Relaxed structures: Cu2In3

In Cu2In3, every Cu atom was replaced by Ag or Au. Each began in the structure of Cu2In3, and the atoms and the lattice relaxed within its symmetry.

Cu2In3 (C2/m), unstable to distortion according to a learned potential, relaxed in PBEsol:
{"group": "C2/m", "cell": {"a": 5.598, "b": 3.208, "c": 10.703, "beta": 99.77}, "sites": [["Cu", "4i", 0.104, 0.5, 0.3111], ["In", "2c", 0, 0, 0.5], ["In", "4i", 0.2103, 0, 0.1241]]}

Au2In3 (C2/m), held on the lattice of Cu2In3, relaxed in PBEsol:
{"group": "C2/m", "cell": {"a": 5.6, "b": 3.208, "c": 10.702, "beta": 99.78}, "sites": [["Au", "4i", 0.1017, 0.5, 0.3052], ["In", "2c", 0, 0, 0.5], ["In", "4i", 0.2046, 0, 0.1116]]}
